Relaxed structures: TiNb2Mo5

Biaxial strain was applied to TiNb2Mo5 in the (001) plane. Positive strain is tensile. Indices refer to the conventional cell of the ordered crystal (Cm). The atoms and the rest of the lattice relaxed, so that the only stress is the imposed one.

TiNb2Mo5 (Cm), relaxed in PBE (VASP):
{"group": "Cm", "cell": {"a": 9.591, "b": 4.517, "c": 6.408, "beta": 109.99}, "sites": [["Mo", "2a", 0.002, 0.5, 0.7467], ["Mo", "2a", 0.2469, 0.5, 0.1256], ["Mo", "2a", 0.2499, 0.5, 0.6226], ["Mo", "2a", 0.2512, 0, 0.3782], ["Mo", "2a", 0.4988, 0.5, 0.5008], ["Nb", "2a", 0.0029, 0.5, 0.2558], ["Nb", "2a", 0.2521, 0, 0.8736], ["Ti", "2a", 0.4962, 0.5, 0.9966]]}

TiNb2Mo5 (Cm), -0.8% biaxial strain in the (001) plane, relaxed in r2SCAN (VASP):
{"group": "Cm", "cell": {"a": 9.496, "b": 4.47, "c": 6.422, "beta": 109.56}, "sites": [["Mo", "2a", 0.0012, 0, 0.4991], ["Mo", "2a", 0.2489, 0.5, 0.6213], ["Mo", "2a", 0.2501, 0, 0.3779], ["Mo", "2a", 0.2535, 0, 0.8742], ["Mo", "2a", 0.4976, 0, 0.2537], ["Nb", "2a", 0.2473, 0.5, 0.1265], ["Nb", "2a", 0.4973, 0, 0.7437], ["Ti", "2a", 0.004, 0, 0.0036]]}

TiNb2Mo5 (Cm), -0.8% biaxial strain in the (001) plane, relaxed in PBE (VASP):
{"group": "Cm", "cell": {"a": 9.513, "b": 4.481, "c": 6.436, "beta": 109.48}, "sites": [["Mo", "2a", 0.0011, 0, 0.4991], ["Mo", "2a", 0.2489, 0.5, 0.6218], ["Mo", "2a", 0.2501, 0, 0.3775], ["Mo", "2a", 0.2531, 0, 0.8743], ["Mo", "2a", 0.498, 0, 0.2533], ["Nb", "2a", 0.2477, 0.5, 0.1265], ["Nb", "2a", 0.4974, 0, 0.7442], ["Ti", "2a", 0.0036, 0, 0.0033]]}

TiNb2Mo5 (Cm), -1.6% biaxial strain in the (001) plane, relaxed in r2SCAN (VASP):
{"group": "Cm", "cell": {"a": 9.419, "b": 4.434, "c": 6.452, "beta": 108.94}, "sites": [["Mo", "2a", 0.0012, 0, 0.4989], ["Mo", "2a", 0.249, 0.5, 0.6213], ["Mo", "2a", 0.2501, 0, 0.378], ["Mo", "2a", 0.2535, 0, 0.8741], ["Mo", "2a", 0.4976, 0, 0.2538], ["Nb", "2a", 0.247, 0.5, 0.1265], ["Nb", "2a", 0.4976, 0, 0.7437], ["Ti", "2a", 0.0039, 0, 0.0036]]}

TiNb2Mo5 (Cm), -1.6% biaxial strain in the (001) plane, relaxed in PBE (VASP):
{"group": "Cm", "cell": {"a": 9.437, "b": 4.445, "c": 6.466, "beta": 108.94}, "sites": [["Mo", "2a", 0.0011, 0, 0.4989], ["Mo", "2a", 0.2491, 0.5, 0.6217], ["Mo", "2a", 0.25, 0, 0.3776], ["Mo", "2a", 0.253, 0, 0.8743], ["Mo", "2a", 0.498, 0, 0.2534], ["Nb", "2a", 0.2476, 0.5, 0.1265], ["Nb", "2a", 0.4977, 0, 0.7443], ["Ti", "2a", 0.0035, 0, 0.0033]]}

TiNb2Mo5 (Cm), -2.4% biaxial strain in the (001) plane, relaxed in r2SCAN (VASP):
{"group": "Cm", "cell": {"a": 9.343, "b": 4.397, "c": 6.484, "beta": 108.17}, "sites": [["Mo", "2a", 0.0012, 0, 0.4987], ["Mo", "2a", 0.2493, 0.5, 0.6215], ["Mo", "2a", 0.25, 0, 0.3779], ["Mo", "2a", 0.2534, 0, 0.874], ["Mo", "2a", 0.4976, 0, 0.2539], ["Nb", "2a", 0.2468, 0.5, 0.1265], ["Nb", "2a", 0.498, 0, 0.7439], ["Ti", "2a", 0.0037, 0, 0.0035]]}

TiNb2Mo5 (Cm), -2.4% biaxial strain in the (001) plane, relaxed in PBE (VASP):
{"group": "Cm", "cell": {"a": 9.36, "b": 4.409, "c": 6.498, "beta": 108.25}, "sites": [["Mo", "2a", 0.0011, 0, 0.4987], ["Mo", "2a", 0.2493, 0.5, 0.6218], ["Mo", "2a", 0.25, 0, 0.3776], ["Mo", "2a", 0.2529, 0, 0.8742], ["Mo", "2a", 0.498, 0, 0.2535], ["Nb", "2a", 0.2474, 0.5, 0.1265], ["Nb", "2a", 0.498, 0, 0.7444], ["Ti", "2a", 0.0033, 0, 0.0033]]}

TiNb2Mo5 (Cm), -2.4% biaxial strain in the (001) plane, other dimensions held, relaxed in r2SCAN (VASP):
{"group": "Cm", "cell": {"a": 9.343, "b": 4.397, "c": 6.378, "beta": 109.65}, "sites": [["Mo", "2a", 0.0012, 0, 0.4993], ["Mo", "2a", 0.249, 0.5, 0.6219], ["Mo", "2a", 0.2498, 0, 0.3773], ["Mo", "2a", 0.2532, 0, 0.8746], ["Mo", "2a", 0.498, 0, 0.2532], ["Nb", "2a", 0.2477, 0.5, 0.1263], ["Nb", "2a", 0.4977, 0, 0.7446], ["Ti", "2a", 0.0033, 0, 0.0029]]}

TiNb2Mo5 (Cm), -2.4% biaxial strain in the (001) plane, other dimensions held, relaxed in PBE (VASP):
{"group": "Cm", "cell": {"a": 9.36, "b": 4.409, "c": 6.39, "beta": 109.54}, "sites": [["Mo", "2a", 0.0011, 0, 0.4992], ["Mo", "2a", 0.2491, 0.5, 0.6223], ["Mo", "2a", 0.2498, 0, 0.377], ["Mo", "2a", 0.2528, 0, 0.8746], ["Mo", "2a", 0.4983, 0, 0.2528], ["Nb", "2a", 0.2481, 0.5, 0.1263], ["Nb", "2a", 0.4978, 0, 0.7451], ["Ti", "2a", 0.003, 0, 0.0028]]}
